Relaxed structures: Sc2O3

In Sc2O3, one O atom in 18 (site 2 of 5) was replaced by N or F. All runs used one cell of 30 atoms, in which the atoms and the lattice relaxed.

N substituting for O (site 2 of 5) in Sc2O3 (C2/m), 1 in 18, spin-polarized, relaxed in PBE:
30
Lattice="0.0002 -6.4169 0.0013 6.7221 1.6041 0.0007 -1.4866 3.2069 7.9094" pbc="T T T"
O 0.041 -4.815 0.005
O 4.334 -4.786 0.289
O 4.346 -1.632 0.286
Sc 2.375 -4.806 1.074
Sc 2.404 -1.612 1.093
Sc 6.056 1.601 1.423
Sc 6.043 -1.6 1.451
O 1.27 -3.193 2.189
O 1.289 -0.014 2.183
O 5.783 -3.217 2.689
O 5.728 0.01 2.678
O 3.349 -1.639 3.02
O 3.316 1.639 3.025
Sc 1.065 -1.59 3.847
Sc 1.092 1.589 3.848
Sc 4.215 -3.211 4.049
Sc 4.105 0 4.057
O 1.903 -0.005 4.9
N 1.774 -3.203 5.017
O -0.54 -1.596 5.206
O -0.532 1.593 5.21
O 3.991 -1.605 5.696
O 3.978 1.6 5.692
Sc -0.772 -3.204 6.445
Sc -0.808 -0.007 6.468
Sc 2.826 -0.004 6.81
Sc 2.896 3.208 6.863
O 0.894 0.006 7.623
O 0.911 3.198 7.643
O 5.205 3.207 7.894

F substituting for O (site 2 of 5) in Sc2O3 (C2/m), 1 in 18, relaxed in PBE:
30
Lattice="-0.0001 -6.4006 0.0014 6.685 1.6002 0.0312 -1.4423 3.1985 7.9512" pbc="T T T"
O 0.078 -4.81 0.027
O 4.302 -4.758 0.342
O 4.345 -1.644 0.347
Sc 2.335 -4.798 1.079
Sc 2.421 -1.605 1.131
Sc 6.04 -1.6 1.478
Sc 5.989 1.606 1.478
O 1.277 -3.176 2.238
O 1.274 -0.021 2.203
O 5.768 -3.199 2.743
O 5.724 0.004 2.731
O 3.308 -1.629 3.074
O 3.278 1.627 3.069
Sc 1.04 -1.535 3.784
Sc 1.09 1.531 3.787
Sc 4.221 -3.201 4.108
Sc 4.09 0 4.106
O 1.904 -0.008 4.94
F 1.886 -3.196 5.01
O -0.496 -1.63 5.231
O -0.474 1.623 5.23
O 3.941 -1.629 5.78
O 3.954 1.623 5.767
Sc -0.767 -3.197 6.52
Sc -0.742 -0.01 6.452
Sc 2.826 -0.001 6.849
Sc 2.999 3.197 7.014
O 0.976 3.17 7.638
O 0.91 0.028 7.654
O 5.141 3.209 7.946
